Magnetic moments of CsRb2FeO3 (C2/m)

The starting structure is that of Rb3GaO3 (C2/m), with Ga replaced by Fe, and the Rb on one of its sites replaced by Cs.

VASP relaxed the atoms and the lattice in PBE+U, with PBE PAW potentials (O, Fe_pv, Rb_sv, Cs_sv), a 520 eV cutoff, Gaussian smearing of 0.05 eV, U = 5.3 eV on Fe d and 4×4×3 k-points along the computed cell's own vectors. r2SCAN was run once at that geometry, with no U, from the same starting spins. The spins are collinear and spin–orbit coupling is left out, so no moment has an orbital part. An atom's moment is the part within a sphere round it, so the atoms' moments needn't add up to the cell's. In a test, such moments on V to Ni lay typically 0.2 to 0.4 μB from measured ordered moments. In a test, a search of spin orders like the one below ended with antiparallel spins for three in four known antiferromagnets, and with parallel ones for seven in eight ferromagnets.

Computing times, on virtual CPUs of a shared server
Method | k-points | Work | Runs | Total CPU time
PBE+U (VASP) | 4×4×3 | 1 cell of 14 atoms, relaxed | 7 | 2.9 h
r2SCAN (VASP) | 4×4×3 | 1 cell of 14 atoms, fixed geometry | 1 | 31 min
A total includes any relaxation, mostly from another method's geometry, and further runs for band edges, spin states, other properties or references, whose cells and meshes can differ.

The PBE+U formation energy is against the pure elements, each relaxed by the same method but with no U on Fe. It includes the fitted corrections of Wang et al. (2021) that the Materials Project uses: −0.687 eV for each O and −2.256 eV for each Fe. In a test on known compounds, such values lay typically 0.05 eV per atom from measured enthalpies, and over 0.18 in one case of ten. It doesn't show whether the crystal is stable against other compounds.

The crystal is monoclinic (C2/m). Its 14-atom cell in JSON:
{"lattice_angstrom": [[3.9027, -5.9044, -0.0227], [3.9027, 5.9044, -0.0227], [-1.7312, 0.0, 6.8199]], "species": ["O", "O", "O", "O", "O", "O", "Fe", "Fe", "Rb", "Rb", "Rb", "Rb", "Cs", "Cs"], "fractional": [[0.9103, 0.9103, 0.1463], [0.0897, 0.0897, 0.8537], [0.8533, 0.5881, 0.7394], [0.4119, 0.1467, 0.2606], [0.1467, 0.4119, 0.2606], [0.5881, 0.8533, 0.7394], [0.8379, 0.8379, 0.8544], [0.1621, 0.1621, 0.1456], [0.1973, 0.8027, 0.5], [0.8027, 0.1973, 0.5], [0.2548, 0.7452, 0.0], [0.7452, 0.2548, 0.0], [0.3697, 0.3697, 0.6642], [0.6303, 0.6303, 0.3358]]}

Spin moments in μB, in the same order of atoms:
PBE+U: −0.01 0.01 0.17 −0.17 −0.17 0.17 4.13 −4.13 0.00 0.00 0.00 0.00 0.00 0.00
r2SCAN: −0.02 0.02 0.23 −0.23 −0.23 0.23 3.89 −3.89 0.00 0.00 0.00 0.00 0.00 0.00

Property | Method and value
Net spin moment of the 14-atom cell | PBE+U gives 0.00 μB, r2SCAN gives 0.00 μB
Formation energy | PBE+U gives −1.580 eV/atom
Volume | PBE+U gives 22.42 Å³ per atom

In PBE+U the state given has antiparallel spins that cancel, and a gap at the computed k-points. Its spins started with sizes of 5 μB on Fe. The crystal was first relaxed from a start with parallel spins, and two other patterns of signs were then tried at that geometry. The lower lay 35 meV per atom of Fe below the first state, so it was relaxed in its turn and is the one given. The first had parallel spins, with a net moment of 10.00 μB for this cell. An order that wasn't tried may lie lower. The relaxation kept the symmetry of the atoms and their starting spins. Any distortions of under 0.02 Å were then averaged out.